Relaxed structures from a DFT study of interstitial Zn in MoTe2 (P63/mmc)

They can include metastable forms and reference structures, such as a clean host or a free molecule. Learned potentials proposed many of the starting structures, and made any amorphous part.

A periodic cell (Mo18Te36Zn, charge +2), relaxed in r2SCAN+rVV10:
55
Lattice="10.6266 0 0 5.3133 9.2029 0 0 0 14.1809" pbc="T T T"
Zn 3.536 2.01 0.497
Te 1.627 0.904 1.825
Te 5.457 0.908 1.815
Te 8.856 0.996 1.817
Te 7.107 4.066 1.797
Te 10.612 4.065 1.793
Te 3.547 4.225 1.817
Te 5.323 7.12 1.812
Te 8.858 7.102 1.794
Te 12.393 7.123 1.802
Mo 3.537 2.006 3.507
Mo 7.099 2.039 3.612
Mo 10.601 2.039 3.614
Mo 5.353 5.077 3.61
Mo 8.857 5.073 3.601
Mo 12.355 5.083 3.605
Mo 7.098 8.103 3.613
Mo 10.609 8.106 3.606
Mo 14.161 8.135 3.605
Te 1.804 1.002 5.355
Te 5.283 0.999 5.35
Te 8.853 0.986 5.407
Te 3.542 4.031 5.35
Te 7.1 4.062 5.421
Te 10.622 4.063 5.422
Te 5.314 7.119 5.41
Te 8.861 7.11 5.42
Te 12.394 7.121 5.412
Te 7.095 2.047 8.774
Te 10.611 2.042 8.775
Te 5.321 5.12 8.775
Te 12.387 5.124 8.773
Te 7.074 8.167 8.774
Te 10.632 8.165 8.772
Te 14.164 8.176 8.85
Te 3.543 2.047 8.873
Te 8.858 5.113 8.855
Mo 1.682 0.97 10.586
Mo 5.414 0.964 10.59
Mo 8.857 1.074 10.603
Mo 7.043 4.067 10.598
Mo 10.683 4.062 10.6
Mo 3.542 4.211 10.592
Mo 5.358 7.135 10.602
Mo 12.356 7.135 10.602
Mo 8.858 7.224 10.599
Te 3.542 2.045 12.169
Te 8.856 5.112 12.348
Te 7.094 2.044 12.416
Te 10.615 2.038 12.415
Te 5.321 5.122 12.417
Te 12.385 5.126 12.423
Te 7.073 8.171 12.416
Te 10.631 8.163 12.423
Te 14.164 8.176 12.357

A periodic cell (Mo18Te36Zn), relaxed in r2SCAN+rVV10:
55
Lattice="10.6266 0 0 5.3133 9.2029 0 0 0 14.1809" pbc="T T T"
Te 1.81 1.048 1.802
Te 5.318 1.036 1.762
Te 8.823 1.041 1.803
Te 3.556 4.095 1.762
Te 7.077 4.09 1.776
Te 10.625 4.094 1.753
Te 5.309 7.134 1.799
Te 8.853 7.158 1.752
Te 12.394 7.16 1.765
Mo 3.575 2.067 3.589
Mo 7.06 2.058 3.593
Mo 10.626 2.055 3.563
Mo 5.312 5.09 3.596
Mo 8.857 5.114 3.555
Mo 12.4 5.1 3.553
Mo 7.092 8.182 3.563
Mo 10.613 8.19 3.553
Mo 14.16 8.183 3.569
Te 10.628 4.099 5.35
Te 12.387 7.155 5.347
Te 1.78 1.034 5.355
Te 5.317 1.018 5.38
Te 8.858 1.032 5.358
Te 3.543 4.1 5.383
Te 7.091 4.097 5.378
Te 5.317 7.164 5.356
Te 8.862 7.158 5.35
Te 3.552 2.046 8.83
Te 7.077 2.047 8.824
Te 10.621 2.043 8.812
Te 5.313 5.101 8.825
Te 8.85 5.107 8.8
Te 12.397 5.104 8.796
Te 7.082 8.172 8.811
Te 10.62 8.185 8.795
Te 14.157 8.169 8.819
Mo 1.776 1.02 10.604
Mo 5.327 1.012 10.623
Mo 8.847 1.022 10.609
Mo 3.541 4.102 10.623
Mo 7.084 4.088 10.621
Mo 10.628 4.113 10.58
Mo 5.314 7.146 10.608
Mo 8.877 7.146 10.582
Mo 12.363 7.136 10.585
Te 3.544 2.04 12.409
Te 7.088 2.043 12.425
Te 10.629 2.07 12.376
Te 5.316 5.109 12.424
Te 8.864 5.115 12.399
Te 12.385 5.109 12.41
Te 7.113 8.161 12.371
Te 10.622 8.166 12.412
Te 14.131 8.152 12.367
Zn 15.935 9.201 14.176

A periodic cell (Mo18Te36Zn, charge +1, atomic moments summing to 0.9 μB), relaxed in r2SCAN+rVV10:
55
Lattice="10.6266 0 0 5.3133 9.2029 0 0 0 14.1809" pbc="T T T"
Te 1.79 1.038 1.847
Te 5.318 1.034 1.795
Te 8.843 1.038 1.844
Te 3.551 4.094 1.796
Te 7.08 4.092 1.803
Te 10.627 4.097 1.795
Te 5.314 7.148 1.842
Te 8.855 7.162 1.794
Te 12.399 7.163 1.8
Mo 3.568 2.061 3.611
Mo 7.061 2.055 3.616
Mo 10.624 2.059 3.611
Mo 5.309 5.091 3.616
Mo 8.852 5.114 3.594
Mo 12.401 5.106 3.592
Mo 7.094 8.176 3.612
Mo 10.619 8.191 3.592
Mo 14.158 8.179 3.613
Te 1.783 1.034 5.395
Te 5.316 1.023 5.408
Te 8.853 1.032 5.402
Te 3.543 4.096 5.409
Te 7.088 4.096 5.407
Te 10.629 4.104 5.394
Te 5.316 7.155 5.402
Te 8.866 7.158 5.394
Te 12.387 7.157 5.389
Te 3.551 2.046 8.784
Te 7.075 2.045 8.778
Te 10.624 2.048 8.774
Te 5.311 5.1 8.779
Te 8.851 5.107 8.77
Te 12.396 5.106 8.767
Te 7.087 8.172 8.773
Te 10.623 8.179 8.767
Te 14.157 8.169 8.78
Mo 1.781 1.024 10.562
Mo 5.321 1.012 10.582
Mo 8.846 1.028 10.562
Mo 3.538 4.097 10.582
Mo 7.086 4.089 10.579
Mo 10.631 4.112 10.559
Mo 5.316 7.143 10.563
Mo 8.878 7.149 10.559
Mo 12.371 7.141 10.563
Te 10.626 2.054 12.332
Te 7.097 8.166 12.331
Te 14.15 8.165 12.324
Te 3.541 2.04 12.374
Te 7.085 2.041 12.38
Te 5.312 5.106 12.38
Te 8.858 5.11 12.37
Te 12.388 5.108 12.379
Te 10.622 8.168 12.379
Zn 15.936 9.2 14.178

A periodic cell (Mo38Te76Zn), relaxed in r2SCAN+rVV10:
115
Lattice="-12.3977 -9.2029 0 -14.1688 6.1353 0 -7.0844 0 -14.1809" pbc="T T T"
Te -17.679 -8.159 -12.366
Te -26.569 -5.103 -12.412
Te -23.035 -5.103 -12.404
Te -19.482 -5.106 -12.406
Te -15.929 -5.102 -12.408
Te -28.329 -2.034 -12.406
Te -24.797 -2.037 -12.416
Te -21.252 -2.045 -12.411
Te -17.707 -2.043 -12.416
Te -14.163 -2.033 -12.416
Te -10.626 -2.04 -12.403
Te -26.562 1.031 -12.412
Te -23.02 1.02 -12.403
Te -19.484 1.019 -12.407
Te -15.942 1.03 -12.416
Te -12.403 1.037 -12.408
Te -8.881 1.044 -12.365
Te -21.25 4.066 -12.363
Te -17.708 4.094 -12.407
Mo -19.478 -7.145 -10.591
Mo -15.904 -7.128 -10.577
Mo -28.337 -4.08 -10.61
Mo -24.8 -4.075 -10.61
Mo -21.254 -4.088 -10.607
Mo -17.706 -4.086 -10.611
Mo -14.162 -4.075 -10.612
Mo -26.559 -1.013 -10.609
Mo -23.025 -1.023 -10.611
Mo -19.477 -1.023 -10.612
Mo -15.937 -1.014 -10.618
Mo -12.394 -1.008 -10.61
Mo -8.859 -1.018 -10.59
Mo -21.249 2.015 -10.575
Mo -24.791 2.051 -10.607
Mo -17.712 2.05 -10.61
Mo -14.172 2.054 -10.612
Mo -10.655 2.071 -10.575
Mo -19.471 5.116 -10.59
Te -17.697 -8.168 -8.8
Te -23.034 -5.091 -8.797
Te -19.479 -5.098 -8.805
Te -15.93 -5.088 -8.8
Te -12.397 -5.104 -8.813
Te -28.321 -2.041 -8.799
Te -24.794 -2.038 -8.809
Te -21.252 -2.04 -8.814
Te -17.705 -2.04 -8.817
Te -14.168 -2.033 -8.816
Te -10.635 -2.042 -8.804
Te -23.033 1.014 -8.801
Te -19.47 1.015 -8.801
Te -15.941 1.028 -8.817
Te -12.415 1.029 -8.799
Te -8.862 1.036 -8.798
Te -21.251 4.088 -8.799
Te -17.7 4.089 -8.802
Te -14.171 4.097 -8.813
Te -19.481 -7.163 -5.372
Te -15.952 -7.156 -5.383
Te -12.401 -7.154 -5.387
Te -24.79 -4.102 -5.386
Te -21.237 -4.095 -5.386
Te -17.711 -4.095 -5.368
Te -14.182 -4.081 -5.385
Te -10.62 -4.081 -5.384
Te -23.017 -1.025 -5.38
Te -19.484 -1.034 -5.369
Te -15.947 -1.026 -5.368
Te -12.4 -1.027 -5.371
Te -8.858 -1.029 -5.376
Te -5.332 -1.026 -5.386
Te -21.256 2.038 -5.372
Te -17.722 2.022 -5.385
Te -14.172 2.031 -5.38
Te -10.618 2.024 -5.388
Te -15.955 5.101 -5.384
Mo -14.181 -8.182 -3.596
Mo -22.997 -5.137 -3.609
Mo -19.48 -5.12 -3.573
Mo -15.941 -5.117 -3.575
Mo -12.404 -5.083 -3.61
Mo -8.861 -5.117 -3.578
Mo -21.258 -2.059 -3.574
Mo -17.715 -2.052 -3.567
Mo -7.093 -2.054 -3.575
Mo -24.794 -2.048 -3.594
Mo -14.175 -2.044 -3.573
Mo -10.628 -2.044 -3.574
Mo -19.49 1.008 -3.573
Mo -15.947 1.019 -3.574
Mo -12.399 1.021 -3.577
Mo -8.853 1.008 -3.575
Mo -5.315 1.013 -3.576
Mo -17.749 4.061 -3.608
Mo -14.173 4.078 -3.593
Te -15.945 -7.161 -1.779
Te -12.402 -7.133 -1.821
Te -24.77 -4.11 -1.819
Te -21.249 -4.103 -1.776
Te -17.71 -4.097 -1.769
Te -14.169 -4.085 -1.779
Te -10.632 -4.087 -1.782
Te -7.09 -4.098 -1.773
Te -23.026 -1.026 -1.782
Te -19.488 -1.033 -1.768
Te -15.945 -1.023 -1.768
Te -12.399 -1.022 -1.774
Te -8.855 -1.03 -1.769
Te -5.323 -1.033 -1.779
Te -17.723 2.035 -1.777
Te -14.171 2.039 -1.779
Te -10.618 2.037 -1.782
Te -7.083 2.036 -1.774
Te -15.974 5.092 -1.821
Zn -0.004 -0.002 -0.002

A periodic cell (Mo38Te76Zn, charge +2), relaxed in r2SCAN+rVV10:
115
Lattice="-12.3977 -9.2029 0 -14.1688 6.1353 0 -7.0844 0 -14.1809" pbc="T T T"
Zn -30.109 -1.029 -13.648
Te -17.881 -8.284 -12.408
Te -26.554 -5.165 -12.401
Te -23.039 -5.112 -12.394
Te -19.514 -5.102 -12.431
Te -15.937 -4.924 -12.405
Te -28.17 -2.148 -12.404
Te -24.752 -2.046 -12.401
Te -21.25 -2.045 -12.395
Te -17.737 -2.021 -12.403
Te -14.135 -2.017 -12.403
Te -10.613 -2.046 -12.391
Te -26.531 1.036 -12.428
Te -23.015 1.01 -12.393
Te -19.49 1.01 -12.394
Te -15.94 0.999 -12.393
Te -12.4 1.016 -12.403
Te -8.904 1.025 -12.403
Te -21.27 4.042 -12.405
Te -17.711 4.044 -12.434
Mo -15.94 -7.164 -10.718
Mo -19.526 -7.125 -10.615
Mo -28.355 -4.158 -10.616
Mo -24.814 -4.089 -10.601
Mo -21.25 -4.096 -10.604
Mo -17.767 -4.085 -10.614
Mo -14.11 -4.08 -10.613
Mo -15.939 -1.051 -10.602
Mo -26.523 -0.99 -10.612
Mo -23.013 -1.031 -10.591
Mo -19.486 -1.025 -10.59
Mo -12.385 -1.014 -10.594
Mo -8.838 -1.019 -10.603
Mo -24.791 2.033 -10.601
Mo -21.257 2.029 -10.591
Mo -17.715 2.038 -10.605
Mo -14.163 2.017 -10.594
Mo -10.648 2.04 -10.595
Mo -19.467 5.047 -10.616
Te -17.691 -8.178 -8.884
Te -15.937 -5.141 -8.882
Te -28.358 -2.045 -8.883
Te -23.036 -5.108 -8.809
Te -19.493 -5.117 -8.793
Te -12.384 -5.112 -8.791
Te -21.252 -2.055 -8.793
Te -17.714 -2.06 -8.799
Te -14.155 -2.053 -8.803
Te -24.795 -2.046 -8.798
Te -10.61 -2.047 -8.807
Te -23.023 1.014 -8.791
Te -19.479 1.016 -8.795
Te -15.947 0.999 -8.808
Te -12.398 1.015 -8.784
Te -8.861 1.028 -8.803
Te -21.246 4.083 -8.801
Te -17.711 4.068 -8.792
Te -14.181 4.07 -8.803
Te -12.427 -7.126 -5.364
Te -24.812 -4.081 -5.363
Te -21.243 -4.08 -5.362
Te -10.639 -4.034 -5.36
Te -19.456 -0.992 -5.361
Te -21.238 2.1 -5.361
Te -19.478 -7.134 -5.337
Te -15.949 -7.127 -5.34
Te -17.707 -4.064 -5.327
Te -14.169 -4.06 -5.326
Te -23.025 -0.989 -5.305
Te -15.93 -0.998 -5.336
Te -12.397 -0.982 -5.335
Te -8.855 -0.985 -5.328
Te -5.307 -0.984 -5.337
Te -17.71 2.073 -5.323
Te -14.176 2.069 -5.334
Te -10.628 2.082 -5.326
Te -15.946 5.144 -5.329
Mo -8.854 -4.985 -3.564
Mo -24.876 -2.058 -3.568
Mo -21.176 -2.059 -3.566
Mo -14.177 -8.136 -3.54
Mo -23.027 -5.054 -3.547
Mo -19.489 -5.092 -3.54
Mo -15.939 -5.092 -3.535
Mo -12.378 -5.093 -3.548
Mo -17.703 -2.006 -3.54
Mo -14.161 -2.008 -3.534
Mo -10.636 -2.008 -3.537
Mo -7.07 -2.009 -3.538
Mo -19.502 1.041 -3.546
Mo -15.936 1.042 -3.533
Mo -12.405 1.06 -3.535
Mo -8.848 1.062 -3.535
Mo -5.312 1.054 -3.534
Mo -17.718 4.126 -3.535
Mo -14.166 4.111 -3.54
Te -23.026 -0.989 -1.962
Te -17.719 2.069 -1.75
Te -10.627 2.091 -1.75
Te -15.944 -7.128 -1.734
Te -12.416 -7.128 -1.741
Te -24.811 -4.073 -1.741
Te -21.244 -4.073 -1.739
Te -17.709 -4.062 -1.747
Te -14.157 -4.065 -1.75
Te -10.633 -4.041 -1.74
Te -7.074 -4.041 -1.738
Te -19.463 -0.995 -1.741
Te -15.933 -0.999 -1.733
Te -12.397 -0.979 -1.735
Te -8.854 -0.986 -1.744
Te -5.309 -0.987 -1.733
Te -14.175 2.072 -1.734
Te -7.08 2.074 -1.735
Te -15.942 5.144 -1.746

A periodic cell (Mo38Te76Zn, charge +1, atomic moments summing to 0.9 μB), relaxed in r2SCAN+rVV10:
115
Lattice="-12.3977 -9.2029 0 -14.1688 6.1353 0 -7.0844 0 -14.1809" pbc="T T T"
Te -17.689 -8.164 -12.353
Te -26.572 -5.103 -12.41
Te -23.033 -5.101 -12.41
Te -19.48 -5.112 -12.411
Te -15.926 -5.099 -12.412
Te -28.325 -2.034 -12.408
Te -24.794 -2.04 -12.42
Te -21.252 -2.049 -12.412
Te -17.707 -2.05 -12.416
Te -14.16 -2.031 -12.415
Te -10.62 -2.036 -12.408
Te -26.557 1.033 -12.41
Te -23.022 1.016 -12.41
Te -19.483 1.013 -12.412
Te -15.95 1.03 -12.414
Te -12.408 1.036 -12.411
Te -8.873 1.038 -12.353
Te -17.713 4.097 -12.409
Te -21.251 4.073 -12.35
Mo -19.48 -7.137 -10.587
Mo -15.902 -7.13 -10.591
Mo -28.344 -4.08 -10.61
Mo -24.797 -4.077 -10.615
Mo -21.252 -4.095 -10.612
Mo -17.706 -4.094 -10.613
Mo -14.162 -4.075 -10.616
Mo -26.555 -1.018 -10.615
Mo -23.029 -1.024 -10.616
Mo -19.476 -1.026 -10.616
Mo -15.94 -1.018 -10.62
Mo -12.39 -1.009 -10.613
Mo -8.867 -1.024 -10.585
Mo -21.251 2.008 -10.59
Mo -14.178 2.05 -10.616
Mo -24.785 2.055 -10.611
Mo -17.722 2.051 -10.612
Mo -10.661 2.071 -10.591
Mo -19.466 5.111 -10.585
Te -17.692 -8.164 -8.804
Te -23.032 -5.092 -8.805
Te -19.478 -5.095 -8.801
Te -15.924 -5.09 -8.806
Te -12.392 -5.103 -8.82
Te -28.317 -2.036 -8.806
Te -24.793 -2.04 -8.812
Te -21.252 -2.044 -8.821
Te -17.705 -2.044 -8.82
Te -14.167 -2.031 -8.82
Te -10.636 -2.044 -8.801
Te -23.03 1.01 -8.806
Te -19.475 1.006 -8.804
Te -15.946 1.025 -8.822
Te -12.415 1.031 -8.805
Te -8.869 1.038 -8.802
Te -21.251 4.076 -8.802
Te -17.7 4.087 -8.801
Te -14.17 4.097 -8.819
Te -19.481 -7.164 -5.362
Te -15.951 -7.154 -5.38
Te -12.4 -7.144 -5.378
Te -24.782 -4.105 -5.379
Te -21.236 -4.098 -5.376
Te -17.705 -4.092 -5.359
Te -14.176 -4.074 -5.376
Te -10.621 -4.078 -5.375
Te -23.015 -1.023 -5.38
Te -19.484 -1.036 -5.36
Te -15.947 -1.023 -5.361
Te -12.399 -1.023 -5.36
Te -8.858 -1.027 -5.369
Te -5.334 -1.031 -5.376
Te -21.259 2.036 -5.361
Te -17.727 2.023 -5.375
Te -14.173 2.028 -5.38
Te -10.619 2.025 -5.376
Te -15.959 5.097 -5.377
Mo -14.185 -8.178 -3.595
Mo -22.99 -5.138 -3.59
Mo -19.473 -5.117 -3.565
Mo -15.93 -5.118 -3.568
Mo -12.4 -5.076 -3.591
Mo -8.866 -5.122 -3.569
Mo -21.261 -2.058 -3.568
Mo -24.784 -2.043 -3.595
Mo -17.711 -2.05 -3.561
Mo -14.175 -2.041 -3.565
Mo -10.623 -2.043 -3.565
Mo -7.096 -2.049 -3.567
Mo -19.488 1.008 -3.565
Mo -15.945 1.027 -3.568
Mo -12.399 1.028 -3.569
Mo -8.854 1.009 -3.566
Mo -5.307 1.012 -3.571
Mo -17.75 4.063 -3.59
Mo -14.171 4.069 -3.594
Te -15.938 -7.164 -1.772
Te -12.4 -7.141 -1.83
Te -24.779 -4.105 -1.827
Te -21.243 -4.104 -1.77
Te -17.701 -4.097 -1.767
Te -14.168 -4.08 -1.769
Te -10.629 -4.084 -1.771
Te -7.094 -4.1 -1.771
Te -23.031 -1.031 -1.772
Te -19.49 -1.036 -1.766
Te -15.944 -1.018 -1.765
Te -12.399 -1.018 -1.769
Te -8.857 -1.028 -1.761
Te -5.327 -1.033 -1.773
Te -17.725 2.032 -1.769
Te -14.172 2.045 -1.77
Te -10.618 2.034 -1.771
Te -7.079 2.035 -1.771
Te -15.962 5.096 -1.829
Zn -0.003 -0.002 0

A periodic cell (Mo18Te36Zn, charge +2), relaxed in r2SCAN+rVV10:
55
Lattice="10.6266 0 0 5.3133 9.2029 0 0 0 14.1809" pbc="T T T"
Te 1.768 1.025 1.842
Te 5.315 1.031 1.772
Te 8.859 1.034 1.84
Te 3.546 4.093 1.773
Te 7.084 4.094 1.775
Te 10.629 4.096 1.784
Te 5.319 7.162 1.843
Te 8.857 7.164 1.783
Te 12.406 7.167 1.779
Mo 3.56 2.056 3.578
Mo 7.058 2.053 3.583
Mo 10.625 2.064 3.61
Mo 5.306 5.089 3.582
Mo 8.847 5.111 3.579
Mo 12.407 5.114 3.576
Mo 7.099 8.174 3.61
Mo 10.63 8.192 3.574
Mo 14.154 8.177 3.606
Te 1.787 1.036 5.386
Te 5.313 1.029 5.382
Te 8.843 1.036 5.388
Te 3.544 4.091 5.381
Te 7.083 4.093 5.381
Te 10.631 4.112 5.382
Te 5.314 7.146 5.387
Te 8.875 7.157 5.382
Te 12.389 7.158 5.381
Te 3.551 2.045 8.796
Te 7.065 2.047 8.792
Te 10.627 2.057 8.786
Te 5.309 5.091 8.791
Te 8.857 5.11 8.794
Te 12.395 5.11 8.793
Te 7.097 8.168 8.786
Te 10.626 8.174 8.792
Te 14.153 8.168 8.788
Mo 1.784 1.026 10.569
Mo 5.312 1.01 10.601
Mo 8.841 1.033 10.563
Mo 3.534 4.09 10.599
Mo 7.091 4.092 10.596
Mo 10.635 4.112 10.593
Mo 5.317 7.138 10.564
Mo 12.376 7.145 10.594
Mo 8.881 7.151 10.591
Te 10.621 2.04 12.334
Te 7.081 8.171 12.336
Te 14.17 8.177 12.324
Te 3.534 2.037 12.396
Te 7.083 2.04 12.393
Te 5.311 5.108 12.392
Te 8.856 5.109 12.399
Te 12.393 5.109 12.402
Te 10.624 8.171 12.403
Zn 15.927 9.194 14.178

A periodic cell (Mo38Te76Zn, charge +2), relaxed in r2SCAN+rVV10:
115
Lattice="-12.3977 -9.2029 0 -14.1688 6.1353 0 -7.0844 0 -14.1809" pbc="T T T"
Te -17.701 -8.171 -12.353
Te -26.579 -5.1 -12.422
Te -23.035 -5.1 -12.426
Te -19.48 -5.119 -12.424
Te -15.923 -5.097 -12.426
Te -21.254 -2.056 -12.421
Te -17.706 -2.058 -12.428
Te -28.322 -2.034 -12.424
Te -24.794 -2.04 -12.435
Te -14.158 -2.027 -12.425
Te -10.618 -2.032 -12.423
Te -26.554 1.036 -12.423
Te -23.026 1.013 -12.427
Te -19.482 1.005 -12.428
Te -15.957 1.031 -12.426
Te -12.415 1.038 -12.424
Te -17.719 4.098 -12.424
Te -8.861 1.03 -12.349
Te -21.252 4.086 -12.347
Mo -19.479 -7.132 -10.586
Mo -15.9 -7.131 -10.613
Mo -28.352 -4.077 -10.623
Mo -24.798 -4.076 -10.63
Mo -21.252 -4.105 -10.623
Mo -17.706 -4.104 -10.624
Mo -14.159 -4.073 -10.629
Mo -26.553 -1.018 -10.63
Mo -23.031 -1.026 -10.629
Mo -19.476 -1.034 -10.631
Mo -15.941 -1.019 -10.633
Mo -12.385 -1.005 -10.623
Mo -8.872 -1.029 -10.585
Mo -21.251 2.004 -10.614
Mo -24.779 2.059 -10.625
Mo -17.729 2.053 -10.626
Mo -14.183 2.05 -10.629
Mo -10.662 2.07 -10.613
Mo -19.461 5.108 -10.587
Te -17.685 -8.162 -8.812
Te -23.037 -5.096 -8.82
Te -19.478 -5.093 -8.804
Te -15.919 -5.092 -8.82
Te -12.389 -5.103 -8.834
Te -28.316 -2.033 -8.82
Te -24.794 -2.042 -8.824
Te -21.254 -2.048 -8.834
Te -17.705 -2.049 -8.831
Te -14.166 -2.029 -8.832
Te -10.639 -2.045 -8.805
Te -23.028 1.01 -8.82
Te -19.479 1 -8.82
Te -15.951 1.024 -8.835
Te -12.417 1.036 -8.819
Te -8.875 1.041 -8.811
Te -21.25 4.067 -8.812
Te -17.699 4.084 -8.807
Te -14.173 4.099 -8.835
Te -15.953 -7.151 -5.374
Te -12.401 -7.134 -5.37
Te -24.776 -4.108 -5.371
Te -21.235 -4.103 -5.363
Te -14.172 -4.068 -5.361
Te -10.624 -4.078 -5.361
Te -23.013 -1.023 -5.376
Te -8.858 -1.026 -5.358
Te -5.336 -1.034 -5.363
Te -17.733 2.025 -5.363
Te -14.174 2.026 -5.378
Te -10.615 2.029 -5.361
Te -15.967 5.095 -5.369
Te -19.479 -7.166 -5.347
Te -17.7 -4.091 -5.347
Te -19.486 -1.039 -5.35
Te -15.947 -1.019 -5.35
Te -12.398 -1.02 -5.347
Te -21.262 2.035 -5.347
Mo -14.19 -8.173 -3.594
Mo -22.99 -5.137 -3.568
Mo -19.469 -5.117 -3.552
Mo -15.923 -5.12 -3.555
Mo -12.4 -5.072 -3.567
Mo -8.873 -5.127 -3.556
Mo -21.267 -2.062 -3.558
Mo -24.78 -2.039 -3.596
Mo -14.176 -2.034 -3.55
Mo -10.621 -2.041 -3.552
Mo -7.098 -2.049 -3.552
Mo -19.492 1.006 -3.553
Mo -15.946 1.037 -3.558
Mo -12.401 1.037 -3.558
Mo -8.854 1.009 -3.552
Mo -5.299 1.009 -3.558
Mo -17.754 4.063 -3.569
Mo -14.172 4.065 -3.596
Mo -17.711 -2.048 -3.549
Te -15.932 -7.165 -1.757
Te -12.4 -7.154 -1.832
Te -24.791 -4.097 -1.83
Te -21.237 -4.105 -1.757
Te -17.695 -4.098 -1.756
Te -14.169 -4.072 -1.753
Te -10.625 -4.08 -1.754
Te -7.098 -4.104 -1.759
Te -23.034 -1.036 -1.758
Te -19.495 -1.04 -1.757
Te -15.946 -1.009 -1.755
Te -12.398 -1.011 -1.76
Te -5.331 -1.033 -1.757
Te -17.729 2.029 -1.755
Te -10.617 2.032 -1.756
Te -7.073 2.033 -1.76
Te -14.172 2.052 -1.758
Te -15.952 5.103 -1.832
Te -8.858 -1.028 -1.746
Zn -0.009 -0.005 -0.001

A periodic cell (Mo18Te36Zn, charge +2), relaxed in HSE06:
55
Lattice="10.6266 0 0 5.3133 9.2029 0 0 0 14.1809" pbc="T T T"
Te 5.315 1.03 1.801
Te 3.545 4.094 1.801
Te 7.085 4.095 1.803
Te 10.628 4.095 1.813
Te 8.856 7.164 1.812
Te 12.406 7.168 1.809
Te 1.763 1.022 1.869
Te 8.865 1.028 1.866
Te 5.318 7.17 1.869
Mo 3.558 2.055 3.576
Mo 7.06 2.052 3.58
Mo 10.624 2.064 3.613
Mo 5.306 5.091 3.579
Mo 8.847 5.111 3.581
Mo 12.404 5.113 3.578
Mo 7.098 8.172 3.613
Mo 10.628 8.19 3.577
Mo 14.153 8.175 3.611
Te 1.789 1.036 5.365
Te 5.313 1.03 5.358
Te 8.841 1.036 5.367
Te 3.546 4.091 5.357
Te 7.081 4.093 5.357
Te 10.631 4.112 5.362
Te 5.314 7.144 5.366
Te 8.874 7.156 5.363
Te 12.388 7.157 5.362
Te 3.552 2.046 8.814
Te 7.065 2.047 8.811
Te 10.626 2.058 8.807
Te 5.309 5.091 8.811
Te 8.858 5.11 8.818
Te 12.394 5.111 8.817
Te 7.099 8.167 8.807
Te 10.626 8.173 8.816
Te 14.151 8.167 8.81
Mo 1.785 1.027 10.564
Mo 5.313 1.012 10.598
Mo 8.842 1.033 10.56
Mo 3.536 4.091 10.596
Mo 7.091 4.092 10.593
Mo 10.635 4.11 10.595
Mo 5.318 7.138 10.561
Mo 12.379 7.146 10.598
Mo 8.879 7.152 10.595
Te 10.622 2.033 12.308
Te 7.075 8.175 12.31
Te 14.177 8.181 12.301
Te 3.534 2.036 12.364
Te 7.084 2.039 12.362
Te 5.311 5.108 12.362
Te 8.854 5.107 12.37
Te 12.394 5.108 12.374
Te 10.624 8.172 12.374
Zn 15.93 9.196 14.178

A periodic cell (Mo18Te36Zn, charge +1, net moment 1 μB), relaxed in HSE06:
55
Lattice="10.6266 0 0 5.3133 9.2029 0 0 0 14.1809" pbc="T T T"
Te 5.318 1.034 1.823
Te 3.551 4.095 1.824
Te 7.08 4.093 1.83
Te 10.627 4.096 1.822
Te 8.855 7.162 1.822
Te 12.399 7.163 1.828
Te 1.786 1.035 1.873
Te 8.845 1.034 1.869
Te 5.313 7.153 1.867
Mo 3.566 2.06 3.609
Mo 7.062 2.055 3.614
Mo 10.623 2.059 3.611
Mo 5.309 5.091 3.614
Mo 8.853 5.114 3.595
Mo 12.398 5.106 3.593
Mo 7.093 8.175 3.612
Mo 10.619 8.188 3.592
Mo 14.156 8.178 3.614
Te 1.783 1.034 5.372
Te 5.315 1.023 5.383
Te 8.852 1.032 5.377
Te 3.543 4.097 5.383
Te 7.088 4.097 5.382
Te 10.629 4.103 5.372
Te 5.316 7.155 5.377
Te 8.865 7.158 5.372
Te 12.387 7.156 5.367
Te 3.552 2.047 8.807
Te 7.074 2.045 8.802
Te 10.624 2.048 8.797
Te 5.311 5.1 8.803
Te 8.851 5.106 8.793
Te 12.396 5.106 8.791
Te 7.088 8.171 8.796
Te 10.624 8.179 8.791
Te 14.156 8.169 8.803
Mo 1.783 1.024 10.561
Mo 5.321 1.014 10.582
Mo 8.846 1.029 10.562
Mo 3.541 4.097 10.581
Mo 7.086 4.089 10.579
Mo 10.631 4.111 10.561
Mo 5.317 7.143 10.563
Mo 8.877 7.148 10.561
Mo 12.373 7.142 10.565
Te 3.541 2.04 12.346
Te 10.627 2.05 12.308
Te 8.859 5.11 12.345
Te 7.094 8.169 12.306
Te 14.153 8.168 12.3
Te 7.085 2.041 12.352
Te 5.313 5.107 12.352
Te 12.388 5.108 12.351
Te 10.621 8.169 12.352
Zn 15.936 9.201 14.178

A periodic cell (Mo18Te36Zn), relaxed in HSE06:
55
Lattice="10.6266 0 0 5.3133 9.2029 0 0 0 14.1809" pbc="T T T"
Te 5.322 1.04 1.836
Te 3.561 4.095 1.838
Te 7.073 4.089 1.848
Te 10.625 4.099 1.827
Te 8.853 7.159 1.828
Te 12.392 7.16 1.84
Te 1.803 1.044 1.872
Te 8.831 1.039 1.867
Te 5.308 7.138 1.864
Mo 3.574 2.064 3.632
Mo 7.064 2.058 3.639
Mo 10.623 2.056 3.608
Mo 5.313 5.092 3.641
Mo 8.854 5.114 3.605
Mo 12.398 5.098 3.602
Mo 7.088 8.176 3.609
Mo 10.609 8.191 3.603
Mo 14.159 8.181 3.616
Te 1.78 1.031 5.373
Te 5.318 1.019 5.401
Te 8.861 1.031 5.387
Te 3.542 4.1 5.401
Te 7.093 4.1 5.401
Te 10.628 4.098 5.378
Te 5.318 7.162 5.388
Te 8.859 7.158 5.38
Te 12.383 7.154 5.37
Te 3.556 2.05 8.804
Te 7.08 2.044 8.794
Te 10.622 2.039 8.788
Te 5.311 5.106 8.796
Te 8.845 5.102 8.773
Te 12.396 5.102 8.771
Te 7.079 8.172 8.789
Te 10.622 8.184 8.773
Te 14.16 8.171 8.802
Mo 10.627 4.11 10.533
Mo 8.876 7.145 10.535
Mo 12.365 7.138 10.542
Mo 1.781 1.022 10.559
Mo 5.33 1.012 10.571
Mo 8.851 1.027 10.566
Mo 3.541 4.106 10.572
Mo 7.084 4.089 10.568
Mo 5.317 7.147 10.568
Te 3.548 2.043 12.334
Te 7.086 2.044 12.345
Te 10.633 2.064 12.311
Te 5.314 5.104 12.347
Te 8.866 5.113 12.326
Te 12.378 5.108 12.337
Te 7.11 8.165 12.308
Te 10.617 8.163 12.338
Te 14.135 8.16 12.303
Zn 5.312 9.202 14.178
